Au2AgIn (C2/m)

Au2AgIn was built from Au2AgZn (C2/m) by replacing Zn by In.

The geometry is from PBEsol (our DFT code, 420 eV cutoff) under symmetry constraints. Values from the machine-learned potential SevenNet-0 follow a separate relaxation.

Computing times, on virtual CPUs of a shared Intel Xeon server
Method | k-points | One run
PBEsol (our DFT code) | 12×12×11 | 3.4 min on 1 CPU
r2SCAN+rVV10 (VASP) | 12×12×11 | not given
SevenNet-0 | n/a | under 1 s on 1 CPU
One run is the wall time to compute the 4-atom cell from scratch, at fixed geometry with those k-points, plus any analysis of its bands, orbitals and charges, which differs between methods.

The relaxed crystal lies within 0.1 Å of the higher symmetry I4/mmm. In a test of crystals so near a higher symmetry, about one in twenty had stopped over 1 meV per atom short of its minimum. The plasma energy is the unscreened one, from the bands' slopes on the Fermi surface, which was sampled on a fine grid of its own, and not on the k-mesh. It is not the plasmon's energy, which is shifted by transitions between bands. Among metals that have been measured, Drude fits to optical data mostly come within 10% of such values for simple and noble metals. They are up to about 40% lower for transition metals and their compounds, and lower still for strongly correlated ones. The mean over directions is a root mean square. Spin-orbit coupling can matter with Au: in tests on metals with 5d elements, it lowered the plasma energy by 5% typically and 17% at most. The resistivity is only the part that phonons cause in a perfect, ordered crystal, by the Boltzmann equation with harmonic phonons and no thermal expansion. In tests, half of 74 compounds measured 1.1 to 2 times r2SCAN's value, or 1.2 to 2.1 times PBEsol's, in part from their defects. A quarter measured more, carbides often several times as much, and a few about a third less than was computed. Spin-orbit coupling is left out, and can matter with Au: in tests with Ta, W, Re, Ir and Pt, leaving it out put the resistivity 4 to 36% low. The mean over directions is the inverse of the mean conductivity, and is near a polycrystal's value.

Property | PBEsol | SevenNet-0
Formation energy (eV/atom) | −0.139 | −0.141
Volume per atom (Å³) | 17.83 | 19.02
Resistivity from phonons at 300 K (mean over directions), in μΩ cm | 7.64 | n/a
Drude plasma energy (mean over directions), in eV | 8.45 | n/a

It has no band gap in PBEsol. The hybrid HSE06 in our DFT code has no result, as it relaxes the crystal to another structure.

At 0 K, PBEsol finds no imaginary vibration in a supercell of 256 atoms, though SevenNet-0 finds almost no stiffness against one strain.

Monoclinic, C2/m (No. 12), with a = 9.220 Å, b = 4.148 Å, c = 4.168 Å, β = 116.5°
In 2d (0, 1/2, 1/2)
Ag 2a (0, 0, 0)
Au 4i (0.250, 0, 0.750)